Relaxed structures from a DFT study of Cu on Bi's site in Bi2Te3 (R-3m)

They can include metastable forms and reference structures, such as a clean host or a free molecule. Learned potentials proposed many of the starting structures, and made any amorphous part.

A periodic cell (Bi19CuTe30), relaxed in DD-RSH-CAM:
50
Lattice="-10.9873 3.8061 0 -2.1975 6.3435 -10.4599 -2.1975 -8.8809 -10.4599" pbc="T T T"
Bi -13.163 -0.015 -18.87
Bi -8.713 0.03 -18.929
Te -13.149 2.513 -17.158
Te -10.963 -1.252 -17.142
Te -6.592 -1.291 -17.148
Te -13.187 -2.476 -14.293
Te -8.786 -2.496 -14.287
Te -4.386 -2.489 -14.293
Te -11.002 1.313 -14.252
Te -6.569 1.286 -14.256
Te -13.176 5.09 -14.259
Te -8.851 5.072 -14.216
Bi -13.171 -0.006 -12.575
Bi -13.241 7.63 -12.563
Bi -10.993 -3.787 -12.54
Bi -6.59 -3.803 -12.545
Bi -8.745 -0.036 -12.484
Bi -4.421 0.009 -12.506
Bi -11.005 3.818 -12.517
Bi -6.603 3.813 -12.508
Te -8.794 -5.062 -10.497
Te -4.388 -5.077 -10.508
Te -10.989 -1.265 -10.491
Te -6.609 -1.256 -10.535
Te -4.407 2.528 -10.458
Te -6.617 6.34 -10.467
Te -8.817 2.553 -10.441
Te -11.032 6.331 -10.438
Te -2.505 -1.419 -10.136
Bi -2.15 -6.356 -8.426
Bi -8.677 -2.503 -8.422
Bi -11.043 1.246 -8.391
Bi -6.579 1.246 -8.386
Bi -2.241 1.213 -8.351
Bi -8.809 5.063 -8.404
Bi -4.378 5.065 -8.405
Cu -4.137 -2.418 -8.065
Te -6.3 -3.684 -6.956
Te -2.231 -3.879 -6.715
Te -8.791 -0.05 -6.652
Te -4.447 -0.097 -6.686
Te -6.61 3.761 -6.674
Te -2.202 3.815 -6.651
Te -11.022 3.747 -6.635
Te -2.239 -1.255 -3.846
Te -8.799 2.572 -3.819
Te -4.419 2.551 -3.818
Bi -6.62 1.309 -2.028
Bi -2.225 1.367 -2.025
Te -0.009 -0.017 -0.029
